Relaxed structures: CsCuSe

A uniaxial stress strained CsCuSe along [100]. Positive strain is tensile. Indices refer to the conventional cell of the ordered crystal (Cmcm). The atoms and the rest of the lattice relaxed, so that the only stress is the imposed one.

CsCuSe (Cmcm), relaxed in optPBE-vdW (VASP):
{"group": "Cmcm", "cell": {"a": 5.503, "b": 15.583, "c": 5.237}, "sites": [["Cs", "4c", 0, 0.3561, 0.75], ["Cu", "4a", 0, 0, 0], ["Se", "4c", 0, 0.1222, 0.75]]}

CsCuSe (Cmcm), relaxed in r2SCAN+D4 (our DFT code):
{"group": "Cmcm", "cell": {"a": 5.482, "b": 15.417, "c": 5.124}, "sites": [["Cs", "4c", 0, 0.3566, 0.75], ["Cu", "4a", 0, 0, 0], ["Se", "4c", 0, 0.1213, 0.75]]}

CsCuSe (Cmcm), relaxed in PBE0+SOC (our DFT code):
{"group": "Cmcm", "cell": {"a": 5.518, "b": 15.593, "c": 5.258}, "sites": [["Cs", "4c", 0, 0.3545, 0.75], ["Cu", "4a", 0, 0, 0], ["Se", "4c", 0, 0.1194, 0.75]]}

CsCuSe (Cmcm), relaxed in LDA (CP2K):
{"group": "Cmcm", "cell": {"a": 5.34, "b": 14.968, "c": 5.044}, "sites": [["Cs", "4c", 0, 0.3603, 0.75], ["Cu", "4a", 0, 0, 0], ["Se", "4c", 0, 0.1252, 0.75]]}

CsCuSe (Cmcm), -2.4% uniaxial strain along [100], relaxed in r2SCAN (our DFT code):
{"group": "Cmcm", "cell": {"a": 5.404, "b": 15.58, "c": 5.178}, "sites": [["Cs", "4c", 0, 0.3553, 0.75], ["Cu", "4a", 0, 0, 0], ["Se", "4c", 0, 0.1196, 0.75]]}

CsCuSe (Cmcm), -2.4% uniaxial strain along [100], relaxed in PBEsol (our DFT code):
{"group": "Cmcm", "cell": {"a": 5.311, "b": 15.364, "c": 5.121}, "sites": [["Cs", "4c", 0, 0.3558, 0.75], ["Cu", "4a", 0, 0, 0], ["Se", "4c", 0, 0.1211, 0.75]]}

CsCuSe (Cmcm), -2.4% uniaxial strain along [100], relaxed in optPBE-vdW (VASP):
{"group": "Cmcm", "cell": {"a": 5.37, "b": 15.684, "c": 5.27}, "sites": [["Cs", "4c", 0, 0.3543, 0.75], ["Cu", "4a", 0, 0, 0], ["Se", "4c", 0, 0.121, 0.75]]}

CsCuSe (Cmcm), -2.4% uniaxial strain along [100], relaxed in HSE06 (our DFT code):
{"group": "Cmcm", "cell": {"a": 5.392, "b": 15.704, "c": 5.286}, "sites": [["Cs", "4c", 0, 0.3529, 0.75], ["Cu", "4a", 0, 0, 0], ["Se", "4c", 0, 0.1184, 0.75]]}

CsCuSe (Cmcm), -2.4% uniaxial strain along [100], relaxed in PBE0+SOC (our DFT code):
{"group": "Cmcm", "cell": {"a": 5.386, "b": 15.685, "c": 5.283}, "sites": [["Cs", "4c", 0, 0.3531, 0.75], ["Cu", "4a", 0, 0, 0], ["Se", "4c", 0, 0.1184, 0.75]]}

CsCuSe (Cmcm), -2.4% uniaxial strain along [100], relaxed in LDA (CP2K):
{"group": "Cmcm", "cell": {"a": 5.212, "b": 15.061, "c": 5.078}, "sites": [["Cs", "4c", 0, 0.3585, 0.75], ["Cu", "4a", 0, 0, 0], ["Se", "4c", 0, 0.1241, 0.75]]}

CsCuSe (Cmcm), -1.2% uniaxial strain along [100], relaxed in r2SCAN (our DFT code):
{"group": "Cmcm", "cell": {"a": 5.47, "b": 15.531, "c": 5.161}, "sites": [["Cs", "4c", 0, 0.3562, 0.75], ["Cu", "4a", 0, 0, 0], ["Se", "4c", 0, 0.1201, 0.75]]}

CsCuSe (Cmcm), -1.2% uniaxial strain along [100], relaxed in PBEsol (our DFT code):
{"group": "Cmcm", "cell": {"a": 5.376, "b": 15.313, "c": 5.107}, "sites": [["Cs", "4c", 0, 0.3567, 0.75], ["Cu", "4a", 0, 0, 0], ["Se", "4c", 0, 0.1217, 0.75]]}

CsCuSe (Cmcm), -1.2% uniaxial strain along [100], relaxed in optPBE-vdW (VASP):
{"group": "Cmcm", "cell": {"a": 5.436, "b": 15.636, "c": 5.253}, "sites": [["Cs", "4c", 0, 0.3551, 0.75], ["Cu", "4a", 0, 0, 0], ["Se", "4c", 0, 0.1216, 0.75]]}

CsCuSe (Cmcm), -1.2% uniaxial strain along [100], relaxed in HSE06 (our DFT code):
{"group": "Cmcm", "cell": {"a": 5.458, "b": 15.656, "c": 5.273}, "sites": [["Cs", "4c", 0, 0.3536, 0.75], ["Cu", "4a", 0, 0, 0], ["Se", "4c", 0, 0.1188, 0.75]]}

CsCuSe (Cmcm), -1.2% uniaxial strain along [100], relaxed in PBE0+SOC (our DFT code):
{"group": "Cmcm", "cell": {"a": 5.452, "b": 15.637, "c": 5.27}, "sites": [["Cs", "4c", 0, 0.3538, 0.75], ["Cu", "4a", 0, 0, 0], ["Se", "4c", 0, 0.1189, 0.75]]}

CsCuSe (Cmcm), -1.2% uniaxial strain along [100], relaxed in LDA (CP2K):
{"group": "Cmcm", "cell": {"a": 5.276, "b": 15.015, "c": 5.06}, "sites": [["Cs", "4c", 0, 0.3594, 0.75], ["Cu", "4a", 0, 0, 0], ["Se", "4c", 0, 0.1246, 0.75]]}

CsCuSe (Cmcm), +1.2% uniaxial strain along [100], relaxed in r2SCAN (our DFT code):
{"group": "Cmcm", "cell": {"a": 5.603, "b": 15.433, "c": 5.132}, "sites": [["Cs", "4c", 0, 0.3577, 0.75], ["Cu", "4a", 0, 0, 0], ["Se", "4c", 0, 0.1212, 0.75]]}

CsCuSe (Cmcm), +1.2% uniaxial strain along [100], relaxed in PBEsol (our DFT code):
{"group": "Cmcm", "cell": {"a": 5.507, "b": 15.214, "c": 5.08}, "sites": [["Cs", "4c", 0, 0.3582, 0.75], ["Cu", "4a", 0, 0, 0], ["Se", "4c", 0, 0.1227, 0.75]]}

CsCuSe (Cmcm), +1.2% uniaxial strain along [100], relaxed in optPBE-vdW (VASP):
{"group": "Cmcm", "cell": {"a": 5.568, "b": 15.539, "c": 5.221}, "sites": [["Cs", "4c", 0, 0.3569, 0.75], ["Cu", "4a", 0, 0, 0], ["Se", "4c", 0, 0.1227, 0.75]]}

CsCuSe (Cmcm), +1.2% uniaxial strain along [100], relaxed in HSE06 (our DFT code):
{"group": "Cmcm", "cell": {"a": 5.59, "b": 15.561, "c": 5.251}, "sites": [["Cs", "4c", 0, 0.3548, 0.75], ["Cu", "4a", 0, 0, 0], ["Se", "4c", 0, 0.1198, 0.75]]}

CsCuSe (Cmcm), +1.2% uniaxial strain along [100], relaxed in PBE0+SOC (our DFT code):
{"group": "Cmcm", "cell": {"a": 5.584, "b": 15.542, "c": 5.248}, "sites": [["Cs", "4c", 0, 0.3551, 0.75], ["Cu", "4a", 0, 0, 0], ["Se", "4c", 0, 0.1199, 0.75]]}

CsCuSe (Cmcm), +1.2% uniaxial strain along [100], relaxed in LDA (CP2K):
{"group": "Cmcm", "cell": {"a": 5.404, "b": 14.923, "c": 5.029}, "sites": [["Cs", "4c", 0, 0.3611, 0.75], ["Cu", "4a", 0, 0, 0], ["Se", "4c", 0, 0.1258, 0.75]]}

CsCuSe (Cmcm), +2.4% uniaxial strain along [100], relaxed in r2SCAN (our DFT code):
{"group": "Cmcm", "cell": {"a": 5.67, "b": 15.385, "c": 5.118}, "sites": [["Cs", "4c", 0, 0.3585, 0.75], ["Cu", "4a", 0, 0, 0], ["Se", "4c", 0, 0.1217, 0.75]]}

CsCuSe (Cmcm), +2.4% uniaxial strain along [100], relaxed in PBEsol (our DFT code):
{"group": "Cmcm", "cell": {"a": 5.572, "b": 15.166, "c": 5.069}, "sites": [["Cs", "4c", 0, 0.3589, 0.75], ["Cu", "4a", 0, 0, 0], ["Se", "4c", 0, 0.1233, 0.75]]}

CsCuSe (Cmcm), +2.4% uniaxial strain along [100], relaxed in optPBE-vdW (VASP):
{"group": "Cmcm", "cell": {"a": 5.634, "b": 15.491, "c": 5.205}, "sites": [["Cs", "4c", 0, 0.3577, 0.75], ["Cu", "4a", 0, 0, 0], ["Se", "4c", 0, 0.1233, 0.75]]}

CsCuSe (Cmcm), +2.4% uniaxial strain along [100], relaxed in r2SCAN+D4 (our DFT code):
{"group": "Cmcm", "cell": {"a": 5.614, "b": 15.32, "c": 5.094}, "sites": [["Cs", "4c", 0, 0.3582, 0.75], ["Cu", "4a", 0, 0, 0], ["Se", "4c", 0, 0.1224, 0.75]]}

CsCuSe (Cmcm), +2.4% uniaxial strain along [100], relaxed in HSE06 (our DFT code):
{"group": "Cmcm", "cell": {"a": 5.657, "b": 15.514, "c": 5.242}, "sites": [["Cs", "4c", 0, 0.3554, 0.75], ["Cu", "4a", 0, 0, 0], ["Se", "4c", 0, 0.1202, 0.75]]}

CsCuSe (Cmcm), +2.4% uniaxial strain along [100], relaxed in PBE0+SOC (our DFT code):
{"group": "Cmcm", "cell": {"a": 5.651, "b": 15.496, "c": 5.238}, "sites": [["Cs", "4c", 0, 0.3556, 0.75], ["Cu", "4a", 0, 0, 0], ["Se", "4c", 0, 0.1203, 0.75]]}

CsCuSe (Cmcm), +2.4% uniaxial strain along [100], relaxed in LDA (CP2K):
{"group": "Cmcm", "cell": {"a": 5.468, "b": 14.878, "c": 5.015}, "sites": [["Cs", "4c", 0, 0.3618, 0.75], ["Cu", "4a", 0, 0, 0], ["Se", "4c", 0, 0.1263, 0.75]]}

CsCuSe (Cmcm), +2.4% uniaxial strain along [100], other dimensions held, relaxed in r2SCAN (our DFT code):
{"group": "Cmcm", "cell": {"a": 5.67, "b": 15.481, "c": 5.146}, "sites": [["Cs", "4c", 0, 0.3581, 0.75], ["Cu", "4a", 0, 0, 0], ["Se", "4c", 0, 0.1208, 0.75]]}

CsCuSe (Cmcm), +2.4% uniaxial strain along [100], other dimensions held, relaxed in PBEsol (our DFT code):
{"group": "Cmcm", "cell": {"a": 5.572, "b": 15.263, "c": 5.093}, "sites": [["Cs", "4c", 0, 0.3585, 0.75], ["Cu", "4a", 0, 0, 0], ["Se", "4c", 0, 0.1223, 0.75]]}

CsCuSe (Cmcm), +2.4% uniaxial strain along [100], other dimensions held, relaxed in optPBE-vdW (VASP):
{"group": "Cmcm", "cell": {"a": 5.634, "b": 15.586, "c": 5.236}, "sites": [["Cs", "4c", 0, 0.3573, 0.75], ["Cu", "4a", 0, 0, 0], ["Se", "4c", 0, 0.1223, 0.75]]}

CsCuSe (Cmcm), +2.4% uniaxial strain along [100], other dimensions held, relaxed in HSE06 (our DFT code):
{"group": "Cmcm", "cell": {"a": 5.657, "b": 15.611, "c": 5.261}, "sites": [["Cs", "4c", 0, 0.3552, 0.75], ["Cu", "4a", 0, 0, 0], ["Se", "4c", 0, 0.1194, 0.75]]}

CsCuSe (Cmcm), +2.4% uniaxial strain along [100], other dimensions held, relaxed in PBE0+SOC (our DFT code):
{"group": "Cmcm", "cell": {"a": 5.651, "b": 15.592, "c": 5.257}, "sites": [["Cs", "4c", 0, 0.3555, 0.75], ["Cu", "4a", 0, 0, 0], ["Se", "4c", 0, 0.1195, 0.75]]}

CsCuSe (Cmcm), +2.4% uniaxial strain along [100], other dimensions held, relaxed in LDA (CP2K):
{"group": "Cmcm", "cell": {"a": 5.468, "b": 14.969, "c": 5.044}, "sites": [["Cs", "4c", 0, 0.3614, 0.75], ["Cu", "4a", 0, 0, 0], ["Se", "4c", 0, 0.1253, 0.75]]}
